Relaxed structures from a DFT study of Si on Ta's site in LiTaO3 (R3c)

They can include metastable forms and reference structures, such as a clean host or a free molecule. Learned potentials proposed many of the starting structures, and made any amorphous part.

A periodic cell (Li16O48SiTa15, charge +2, net moment 1 μB), relaxed in DD-RSH-CAM:
80
Lattice="5.1374 -8.8982 0 -5.1374 -8.8982 0 -5.1374 -2.9661 -9.201" pbc="T T T"
Li -2.578 -16.329 -9.155
Li -5.116 -11.916 -9.125
Li -2.601 -7.433 -9.111
Ta -5.177 -14.862 -8.495
Ta -7.72 -10.414 -8.477
Ta -2.564 -10.385 -8.481
Ta -5.144 -5.967 -8.519
O -4.493 -4.362 -7.597
O -4.253 -19.541 -7.468
O -1.591 -15.028 -7.479
O -6.725 -11.656 -7.452
O -4.16 -10.672 -7.466
O -7.157 -8.854 -7.479
O -1.962 -8.892 -7.49
O -4.112 -7.205 -7.488
O -4.15 -16.051 -7.381
O -6.746 -15.08 -7.421
O -4.587 -13.341 -7.437
O -1.51 -11.747 -7.41
Li -2.672 -13.397 -7.007
Si 0.03 -11.91 -6.96
Li -5.135 -8.909 -6.918
Li 0 -8.93 -6.789
Li -2.612 -4.459 -6.802
Ta -2.527 -16.317 -6.164
Ta -5.156 -11.863 -6.167
Ta -2.6 -7.456 -6.15
Li -5.129 -14.851 -5.535
O 0.222 -12.162 -5.32
O -3.049 -14.67 -5.22
O -6.184 -13.169 -5.181
O -3.523 -12.12 -5.161
O -5.788 -10.353 -5.183
O -0.789 -10.001 -5.233
O -3.589 -8.752 -5.179
O -6.048 -7.636 -5.183
O -0.949 -7.625 -5.164
O -3.489 -3.26 -5.222
O -3.558 -17.51 -5.117
O -3.186 -5.951 -5.144
Li -2.559 -10.443 -4.618
Li 2.461 -10.402 -4.594
Li -5.017 -6.095 -4.406
Ta -5.167 -8.941 -3.891
Ta 0.013 -8.784 -3.787
Ta -2.515 -4.558 -3.813
Ta -2.812 -13.354 -3.746
O -1.975 -11.796 -2.982
O -1.576 -14.547 -2.931
O 0.923 -13.622 -2.923
O 0.996 -10.2 -2.948
O -4.592 -7.402 -2.857
O -1.995 -2.978 -2.885
O -1.612 -18.053 -2.844
O -4.153 -10.151 -2.82
O -1.58 -9.075 -2.791
O 0.687 -7.314 -2.788
O -1.613 -5.821 -2.758
O -4.301 -13.49 -2.743
Li -0.023 -11.891 -2.714
Li -2.509 -16.333 -2.293
Li -2.657 -7.485 -2.281
Li -0.096 -2.887 -2.224
Ta -0.016 -14.802 -1.556
Ta -2.533 -10.397 -1.568
Ta 2.507 -10.436 -1.57
Ta -0.046 -5.995 -1.492
Li -5.154 -8.939 -0.941
O -0.957 -1.772 -0.663
O -1.058 -16.142 -0.645
O -3.563 -11.683 -0.592
O 1.549 -11.714 -0.552
O -3.182 -8.848 -0.612
O -3.56 -6.166 -0.557
O -0.669 -13.332 -0.548
O -0.952 -10.606 -0.549
O 1.959 -8.918 -0.542
O -1.012 -7.262 -0.488
O 1.597 -6.189 -0.5
O -0.635 -4.445 -0.52

A periodic cell (Li16O48SiTa15, charge +1), relaxed in DD-RSH-CAM:
80
Lattice="5.1374 -8.8982 0 -5.1374 -8.8982 0 -5.1374 -2.9661 -9.201" pbc="T T T"
Li -5.118 -11.913 -9.162
Li -7.668 -7.405 -9.186
Li -2.595 -7.411 -9.153
Ta -5.154 -14.845 -8.471
Ta -7.734 -10.399 -8.452
Ta -2.55 -10.391 -8.461
Ta -5.118 -5.839 -8.474
O -4.619 -4.255 -7.619
O -4.115 -16.086 -7.473
O -6.777 -15.042 -7.51
O -1.62 -15.03 -7.539
O -4.55 -13.297 -7.507
O -6.725 -11.671 -7.457
O -4.173 -10.644 -7.49
O -7.102 -8.856 -7.507
O -1.982 -8.835 -7.536
O -4.118 -7.16 -7.496
O -4.215 -19.559 -7.436
O -1.484 -11.619 -7.379
Li -2.624 -13.347 -6.979
Li -5.124 -8.887 -6.88
Li -0.013 -8.867 -6.857
Li -2.665 -4.458 -6.95
Si -0.059 -11.619 -6.458
Ta -2.505 -16.298 -6.199
Ta -5.152 -11.873 -6.167
Ta -2.584 -7.416 -6.188
O -0.51 -10.307 -5.377
O -0.265 -12.865 -5.269
O 1.092 -12.3 -5.252
O -3.532 -17.516 -5.176
O -2.988 -14.678 -5.236
O -6.238 -13.112 -5.193
O -3.486 -12.135 -5.202
O -5.73 -10.335 -5.207
O -3.569 -8.719 -5.214
O -6.03 -7.643 -5.229
O -0.938 -7.637 -5.248
O -3.174 -5.9 -5.186
Li -2.475 -10.425 -4.699
Li -5.098 -5.952 -4.582
Li -0.009 -6.027 -4.587
Li -2.475 -19.084 -4.438
Ta -0.025 -8.953 -3.975
Ta -5.108 -8.906 -3.863
Ta -2.707 -13.349 -3.778
Ta -2.575 -4.546 -3.823
O -1.636 -9.174 -2.973
O -2.044 -2.91 -3.001
O -1.629 -18.032 -2.935
O -1.559 -14.606 -2.919
O -4.263 -13.57 -2.88
O 0.934 -13.606 -2.864
O -1.945 -11.828 -2.934
O -4.134 -10.197 -2.883
O 1.017 -10.172 -2.935
O -4.526 -7.376 -2.893
O 0.549 -7.364 -2.94
O -1.603 -5.77 -2.848
Li 0.001 -11.876 -2.357
Li -2.593 -7.492 -2.279
Li 2.529 -7.446 -2.35
Li -0.076 -2.939 -2.217
Ta -2.546 -10.387 -1.592
Ta 2.53 -10.399 -1.59
Ta -0.014 -14.844 -1.55
Ta -0.017 -6.01 -1.508
O -0.944 -1.761 -0.693
O -1.014 -16.159 -0.592
O -0.628 -13.324 -0.58
O -3.565 -11.661 -0.608
O 1.545 -11.687 -0.616
O -0.93 -10.614 -0.619
O 1.979 -8.889 -0.567
O -3.149 -8.841 -0.625
O -3.539 -6.179 -0.552
O 1.633 -6.207 -0.596
O -0.586 -4.443 -0.612
O -1.019 -7.268 -0.541
Li -5.117 -8.958 -0.091

A periodic cell (Li16O48SiTa15, net moment 1 μB), relaxed in DD-RSH-CAM:
80
Lattice="5.1374 -8.8982 0 -5.1374 -8.8982 0 -5.1374 -2.9661 -9.201" pbc="T T T"
Li -5.142 -11.867 -9.183
Li -7.646 -7.435 -9.181
Li -2.567 -7.41 -9.175
Li 0.002 -11.906 -9.101
Ta -5.132 -14.839 -8.469
Ta -2.538 -10.391 -8.465
Ta -5.131 -5.88 -8.456
Ta -7.783 -10.42 -8.435
O -1.639 -15.103 -7.563
O -4.14 -16.119 -7.49
O -6.768 -15.05 -7.52
O -4.523 -13.308 -7.504
O -6.709 -11.683 -7.504
O -4.175 -10.623 -7.514
O -7.125 -8.883 -7.504
O -1.967 -8.836 -7.526
O -4.122 -7.193 -7.499
O -4.676 -4.354 -7.464
O -4.21 -19.655 -7.387
O -1.466 -11.588 -7.419
Li -2.506 -13.359 -6.851
Li -5.141 -8.893 -6.875
Li -2.683 -4.461 -6.901
Li -0.031 -8.991 -6.821
Si -0.156 -11.773 -6.278
Ta -2.548 -16.329 -6.196
Ta -5.147 -11.853 -6.192
Ta -2.564 -7.41 -6.191
O -3.091 -14.749 -5.258
O -0.967 -12.943 -5.293
O -0.562 -10.371 -5.31
O -3.8 -3.192 -5.306
O -3.561 -17.582 -5.192
O -6.231 -13.101 -5.221
O -3.547 -12.082 -5.193
O -5.739 -10.317 -5.231
O -3.566 -8.7 -5.215
O -0.941 -7.652 -5.225
O -6.059 -7.637 -5.228
O -3.175 -5.861 -5.229
Li -0.007 -14.7 -4.74
Li -2.513 -10.405 -4.678
Li -2.517 -19.152 -4.455
Li 0.102 -6.021 -4.509
Ta -2.516 -13.31 -3.931
Ta -0.025 -8.976 -3.944
Ta -5.108 -8.889 -3.873
Ta -2.519 -4.524 -3.844
O -1.494 -14.612 -2.968
O -1.985 -2.918 -2.966
O -1.626 -18.031 -2.941
O -4.133 -13.624 -2.946
O 0.969 -13.562 -2.919
O -1.946 -11.81 -2.899
O -4.132 -10.189 -2.897
O 1.02 -10.192 -2.916
O -1.632 -9.148 -2.937
O -4.495 -7.388 -2.886
O 0.577 -7.402 -2.936
O -1.554 -5.762 -2.892
Li -2.588 -16.325 -2.369
Li 0.008 -11.876 -2.298
Li 0.018 -3.011 -2.251
Li -2.556 -7.474 -2.226
Ta -0.001 -14.837 -1.59
Ta -2.553 -10.392 -1.586
Ta 2.568 -10.396 -1.579
Ta 0.04 -5.978 -1.552
O -1.002 -16.119 -0.605
O -0.6 -13.303 -0.623
O 1.566 -11.677 -0.612
O -3.569 -11.646 -0.579
O -0.935 -10.602 -0.61
O -3.172 -8.85 -0.606
O 1.997 -8.876 -0.578
O -1.014 -7.211 -0.58
O -3.535 -6.179 -0.568
O 1.663 -6.188 -0.604
O -0.561 -4.417 -0.647
O -0.935 -1.731 -0.64

A periodic cell (Li16O48SiTa15, charge -1), relaxed in DD-RSH-CAM:
80
Lattice="5.1374 -8.8982 0 -5.1374 -8.8982 0 -5.1374 -2.9661 -9.201" pbc="T T T"
Li -2.596 -7.457 -9.2
Li -7.652 -7.427 -9.196
Li 0.003 -11.866 -9.016
Ta -5.14 -14.833 -8.464
Ta -5.126 -5.866 -8.451
Ta -7.768 -10.408 -8.449
Ta -2.517 -10.426 -8.449
O -4.138 -16.125 -7.496
O -1.628 -15.084 -7.539
O -6.759 -15.047 -7.501
O -4.514 -13.31 -7.506
O -6.669 -11.663 -7.532
O -4.169 -10.624 -7.509
O -7.112 -8.865 -7.514
O -1.972 -8.837 -7.543
O -4.124 -7.198 -7.506
O -4.174 -19.656 -7.406
O -1.435 -11.583 -7.402
O -4.657 -4.349 -7.408
Li -5.137 -8.902 -6.902
Li -2.413 -13.305 -6.831
Li -0.033 -9.047 -6.83
Li -2.684 -4.352 -6.827
Ta -2.563 -16.321 -6.191
Ta -5.135 -11.864 -6.191
Si 0.003 -11.865 -6.168
Ta -2.573 -7.421 -6.191
O -0.992 -12.999 -5.279
O -0.479 -10.43 -5.277
O -3.655 -3.259 -5.276
O -3.551 -17.604 -5.199
O -3.123 -14.764 -5.246
O -6.189 -13.124 -5.238
O -3.523 -12.071 -5.2
O -5.749 -10.33 -5.227
O -3.579 -8.715 -5.22
O -0.948 -7.7 -5.239
O -6.069 -7.64 -5.221
O -3.186 -5.908 -5.207
Li -0.01 -14.748 -4.688
Li -2.493 -10.412 -4.677
Li -2.63 -1.538 -4.687
Li 0.006 -5.934 -4.512
Ta -2.498 -13.316 -3.938
Ta -0.007 -8.977 -3.938
Ta -5.141 -8.899 -3.868
Ta -2.633 -4.406 -3.937
O -1.511 -14.63 -2.955
O -1.64 -9.169 -2.959
O -1.98 -2.886 -2.963
O -1.622 -18.003 -2.898
O -4.136 -13.603 -2.948
O 0.944 -13.573 -2.888
O -1.95 -11.819 -2.892
O -4.144 -10.196 -2.893
O 1.011 -10.192 -2.884
O -4.505 -7.383 -2.902
O 0.563 -7.405 -2.949
O -1.56 -5.68 -2.943
Li 0 -11.869 -2.276
Li -2.52 -7.385 -2.299
Li 2.513 -7.394 -2.294
Li 0.007 -3.026 -2.302
Ta -0.006 -14.837 -1.585
Ta -2.564 -10.379 -1.585
Ta 2.574 -10.392 -1.586
Ta 0.002 -5.934 -1.597
O -1.006 -16.127 -0.597
O -0.611 -13.304 -0.619
O 1.565 -11.677 -0.613
O -3.566 -11.641 -0.568
O -0.94 -10.604 -0.613
O -3.179 -8.853 -0.604
O 1.986 -8.88 -0.573
O -1.046 -7.199 -0.632
O -3.545 -6.168 -0.566
O 1.625 -6.209 -0.632
O -0.567 -4.388 -0.633
O -0.939 -1.711 -0.6
Li -0.012 -8.856 0.001

A periodic cell (Li16O48SiTa15, charge +1, net moment 2 μB), relaxed in DD-RSH-CAM:
80
Lattice="5.1374 -8.8982 0 -5.1374 -8.8982 0 -5.1374 -2.9661 -9.201" pbc="T T T"
Li -7.681 -16.305 -9.176
Li -2.566 -16.329 -9.155
Li -5.143 -11.85 -9.174
Ta -5.129 -14.818 -8.479
Ta -2.536 -10.415 -8.463
Ta -5.139 -5.893 -8.457
Ta -7.791 -10.425 -8.429
O -4.121 -16.111 -7.509
O -6.752 -15.085 -7.513
O -1.628 -15.09 -7.529
O -4.528 -13.301 -7.502
O -6.716 -11.685 -7.504
O -1.458 -11.663 -7.478
O -4.177 -10.629 -7.512
O -7.147 -8.885 -7.489
O -1.935 -8.878 -7.506
O -4.11 -7.194 -7.501
O -4.242 -19.663 -7.396
O -4.634 -4.354 -7.426
Li -5.096 -17.741 -6.967
Li -2.557 -13.359 -6.865
Li -5.152 -8.902 -6.87
Li -2.565 -4.523 -6.928
Si -0.106 -11.953 -6.413
Ta -2.557 -16.325 -6.183
Ta -5.148 -11.837 -6.189
Ta -2.572 -7.444 -6.189
O -0.96 -12.964 -5.302
O -0.646 -10.546 -5.315
O -3.773 -3.175 -5.283
O -3.61 -17.602 -5.212
O -3.124 -14.753 -5.245
O -6.232 -13.112 -5.233
O -3.555 -12.088 -5.189
O -5.758 -10.318 -5.226
O -3.591 -8.714 -5.223
O -0.932 -7.743 -5.225
O -6.076 -7.641 -5.215
O -3.139 -5.892 -5.218
Li 0.021 -14.733 -4.655
Li -5.058 -14.795 -4.568
Li -2.62 -10.393 -4.592
Li 2.539 -10.333 -4.548
Ta -2.521 -13.312 -3.925
Ta -5.134 -8.884 -3.866
Ta 0.039 -8.832 -3.833
Ta -2.509 -4.528 -3.844
O -1.49 -14.605 -2.971
O -1.973 -2.925 -2.956
O -1.628 -18.026 -2.915
O -4.131 -13.608 -2.919
O 0.973 -13.572 -2.927
O -1.947 -11.793 -2.911
O -4.116 -10.179 -2.909
O 1.014 -10.206 -2.941
O -1.602 -9.133 -2.928
O -4.504 -7.374 -2.901
O 0.645 -7.377 -2.876
O -1.518 -5.764 -2.897
Li -2.505 -16.294 -2.268
Li -5.117 -11.86 -2.303
Li 0.008 -11.872 -2.307
Li -2.568 -7.456 -2.217
Ta 0.002 -14.822 -1.588
Ta -2.552 -10.385 -1.581
Ta 2.572 -10.399 -1.584
Ta 0.033 -5.918 -1.503
O -1.029 -16.113 -0.636
O -0.603 -13.29 -0.632
O 1.563 -11.676 -0.616
O -3.573 -11.629 -0.567
O -0.937 -10.594 -0.6
O 1.986 -8.871 -0.596
O -3.173 -8.835 -0.619
O -1.017 -7.186 -0.572
O -3.549 -6.178 -0.557
O 1.652 -6.166 -0.569
O -0.584 -4.386 -0.6
O -0.937 -1.723 -0.621
Li -0.016 -17.799 -0.033

A periodic cell (Li16O48SiTa15, net moment 1 μB), relaxed in HSE06:
80
Lattice="5.1374 -8.8982 0 -5.1374 -8.8982 0 -5.1374 -2.9661 -9.201" pbc="T T T"
Li -5.142 -11.864 -9.18
Li -7.648 -7.435 -9.173
Li -2.567 -7.411 -9.171
Li 0.005 -11.902 -9.09
Ta -5.131 -14.839 -8.467
Ta -2.536 -10.395 -8.467
Ta -5.129 -5.878 -8.454
Ta -7.775 -10.416 -8.435
O -1.651 -15.081 -7.563
O -4.146 -16.14 -7.493
O -6.78 -15.036 -7.524
O -4.504 -13.303 -7.508
O -6.708 -11.7 -7.511
O -4.186 -10.609 -7.52
O -7.099 -8.874 -7.51
O -1.946 -8.834 -7.534
O -4.127 -7.211 -7.504
O -4.654 -4.347 -7.462
O -4.212 -19.64 -7.383
O -1.467 -11.609 -7.419
Li -5.138 -8.893 -6.87
Li -2.678 -4.462 -6.89
Li -2.501 -13.353 -6.845
Li -0.025 -8.987 -6.82
Si -0.135 -11.78 -6.272
Ta -2.547 -16.327 -6.193
Ta -5.143 -11.853 -6.193
Ta -2.562 -7.415 -6.189
O -3.111 -14.741 -5.261
O -0.946 -12.963 -5.283
O -0.575 -10.365 -5.31
O -3.795 -3.202 -5.285
O -3.551 -17.599 -5.194
O -6.224 -13.115 -5.228
O -3.527 -12.07 -5.201
O -5.757 -10.315 -5.237
O -3.562 -8.722 -5.219
O -6.047 -7.623 -5.229
O -0.928 -7.637 -5.229
O -3.192 -5.869 -5.232
Li -0.003 -14.706 -4.725
Li -2.512 -10.404 -4.668
Li -2.524 -19.171 -4.463
Li 0.105 -6.012 -4.509
Ta -2.526 -13.313 -3.918
Ta -0.028 -8.978 -3.942
Ta -5.11 -8.891 -3.871
Ta -2.537 -4.515 -3.853
O -1.508 -14.634 -2.969
O -1.969 -2.913 -2.969
O -1.639 -18.02 -2.944
O -4.153 -13.606 -2.947
O 0.948 -13.554 -2.918
O -1.931 -11.809 -2.897
O -4.138 -10.208 -2.9
O 1.013 -10.207 -2.913
O -1.649 -9.134 -2.94
O -4.478 -7.383 -2.893
O 0.59 -7.398 -2.941
O -1.57 -5.771 -2.902
Li -2.59 -16.326 -2.362
Li 0.009 -11.876 -2.286
Li -2.556 -7.465 -2.218
Li 0.014 -3.009 -2.249
Ta -0.001 -14.837 -1.587
Ta -2.554 -10.386 -1.582
Ta 2.57 -10.397 -1.579
Ta 0.031 -5.974 -1.554
O -0.583 -4.409 -0.651
O -0.995 -16.142 -0.612
O -0.619 -13.298 -0.628
O -3.563 -11.665 -0.584
O 1.572 -11.694 -0.613
O -0.925 -10.589 -0.611
O 1.977 -8.871 -0.586
O -3.191 -8.843 -0.61
O -1.014 -7.23 -0.583
O -3.525 -6.164 -0.567
O 1.668 -6.173 -0.61
O -0.922 -1.712 -0.64

A periodic cell (Li16O48SiTa15, net moment 1 μB), relaxed in DD-RSH-CAM:
80
Lattice="5.1374 -8.8982 0 -5.1374 -8.8982 0 -5.1374 -2.9661 -9.201" pbc="T T T"
Li -5.12 -11.879 -9.161
Li -2.605 -7.459 -9.175
Li -7.664 -7.41 -9.196
Li 0.023 -11.893 -9.079
Ta -5.159 -14.85 -8.476
Ta -7.735 -10.397 -8.468
Ta -2.503 -10.427 -8.433
Ta -5.116 -5.853 -8.441
O -4.121 -16.102 -7.49
O -6.763 -15.055 -7.507
O -1.619 -15.041 -7.533
O -4.527 -13.302 -7.529
O -6.671 -11.653 -7.518
O -4.147 -10.636 -7.495
O -7.106 -8.851 -7.526
O -1.963 -8.838 -7.544
O -4.124 -7.19 -7.505
O -4.177 -19.61 -7.429
O -1.414 -11.595 -7.382
O -4.619 -4.313 -7.446
Li -2.631 -13.363 -6.976
Li -5.119 -8.905 -6.876
Li -0.029 -8.967 -6.83
Li -2.692 -4.359 -6.821
Si 0.103 -11.741 -6.287
Ta -2.538 -16.319 -6.197
Ta -5.141 -11.877 -6.187
Ta -2.58 -7.425 -6.188
O -3.033 -14.71 -5.258
O -0.82 -12.987 -5.261
O -0.453 -10.413 -5.299
O -3.641 -3.228 -5.301
O -3.541 -17.557 -5.188
O -6.183 -13.134 -5.228
O -3.494 -12.112 -5.221
O -5.737 -10.34 -5.226
O -3.571 -8.725 -5.223
O -6.047 -7.651 -5.236
O -0.947 -7.691 -5.241
O -3.181 -5.91 -5.207
Li -2.454 -10.453 -4.736
Li 2.55 -10.4 -4.593
Li -5.096 -5.994 -4.608
Li -0.142 -6.007 -4.483
Ta -0.003 -8.966 -3.934
Ta -5.137 -8.923 -3.874
Ta -2.64 -4.403 -3.933
Ta -2.644 -13.342 -3.846
O -1.632 -9.163 -2.958
O 0.553 -7.376 -2.951
O -1.99 -2.89 -2.962
O -1.625 -18.019 -2.919
O -1.556 -14.617 -2.935
O -4.203 -13.566 -2.894
O 0.923 -13.57 -2.907
O -1.941 -11.827 -2.933
O -4.142 -10.198 -2.887
O 1.017 -10.176 -2.884
O -4.525 -7.369 -2.927
O -1.576 -5.681 -2.935
Li -0.007 -11.867 -2.279
Li -2.567 -7.401 -2.343
Li 2.513 -7.418 -2.289
Li -0.046 -2.972 -2.2
Ta -0.012 -14.84 -1.586
Ta -2.562 -10.382 -1.594
Ta 2.568 -10.395 -1.579
Ta -0.029 -5.956 -1.55
O -1.012 -16.125 -0.607
O -0.61 -13.308 -0.615
O 1.57 -11.679 -0.61
O -3.571 -11.648 -0.585
O -0.937 -10.617 -0.626
O -3.17 -8.86 -0.607
O 2.003 -8.885 -0.558
O -1.047 -7.231 -0.604
O -3.542 -6.178 -0.582
O 1.603 -6.214 -0.616
O -0.585 -4.405 -0.606
O -0.924 -1.723 -0.625

A periodic cell (Li16O48SiTa15, atomic moments summing to 0.9 μB), relaxed in r2SCAN:
80
Lattice="5.1374 -8.8982 0 -5.1374 -8.8982 0 -5.1374 -2.9661 -9.201" pbc="T T T"
Li -5.156 -11.826 -9.181
Li -7.684 -7.423 -9.162
Li -2.569 -7.418 -9.181
Li 0.023 -11.855 -9.106
Ta -5.132 -14.831 -8.47
Ta -7.773 -10.4 -8.459
Ta -5.141 -5.876 -8.453
Ta -2.527 -10.412 -8.449
O -6.685 -11.7 -7.553
O -4.214 -19.639 -7.455
O -4.152 -16.165 -7.507
O -6.779 -15.026 -7.502
O -1.662 -15.049 -7.538
O -4.482 -13.307 -7.499
O -4.193 -10.586 -7.505
O -7.087 -8.862 -7.513
O -1.926 -8.838 -7.528
O -4.142 -7.221 -7.504
O -1.456 -11.628 -7.396
O -4.618 -4.338 -7.395
Li 0.025 -8.984 -6.853
Li -5.151 -8.89 -6.87
Li -2.598 -4.413 -6.906
Li -2.508 -13.326 -6.842
Si -0.053 -11.925 -6.279
Ta -2.566 -16.318 -6.19
Ta -5.148 -11.842 -6.199
Ta -2.578 -7.424 -6.194
O -6.242 -13.125 -5.254
O -1.02 -13.075 -5.31
O -0.469 -10.526 -5.273
O -3.734 -3.156 -5.28
O -3.554 -17.635 -5.204
O -3.204 -14.772 -5.245
O -3.542 -12.051 -5.188
O -5.798 -10.31 -5.237
O -3.574 -8.741 -5.221
O -0.928 -7.7 -5.232
O -6.057 -7.607 -5.221
O -3.217 -5.881 -5.221
Li -0.02 -14.762 -4.651
Li -2.606 -1.512 -4.662
Li -2.531 -10.407 -4.586
Li 0.015 -5.897 -4.537
Ta -2.495 -13.327 -3.958
Ta -5.143 -8.893 -3.872
Ta 0.03 -8.911 -3.887
Ta -2.604 -4.462 -3.883
O -1.533 -14.667 -2.958
O -1.647 -9.143 -2.969
O -1.957 -2.896 -2.965
O -1.646 -17.982 -2.899
O -4.173 -13.589 -2.937
O 0.914 -13.541 -2.895
O -1.931 -11.821 -2.905
O -4.151 -10.22 -2.905
O 0.999 -10.212 -2.877
O -4.475 -7.371 -2.909
O 0.628 -7.398 -2.917
O -1.572 -5.736 -2.933
Li -5.121 -11.896 -2.306
Li -0.006 -11.857 -2.251
Li -2.538 -7.417 -2.263
Li 2.57 -7.386 -2.273
Ta -0.013 -14.832 -1.586
Ta -2.562 -10.386 -1.591
Ta 2.574 -10.386 -1.584
Ta 0.026 -5.904 -1.564
O -1.004 -16.16 -0.608
O -0.651 -13.296 -0.622
O -3.563 -11.664 -0.561
O 1.576 -11.706 -0.608
O -0.921 -10.58 -0.613
O 1.954 -8.87 -0.565
O -3.204 -8.839 -0.639
O -1.023 -7.215 -0.634
O 1.654 -6.16 -0.598
O -3.526 -6.136 -0.579
O -0.615 -4.371 -0.616
O -0.915 -1.673 -0.604
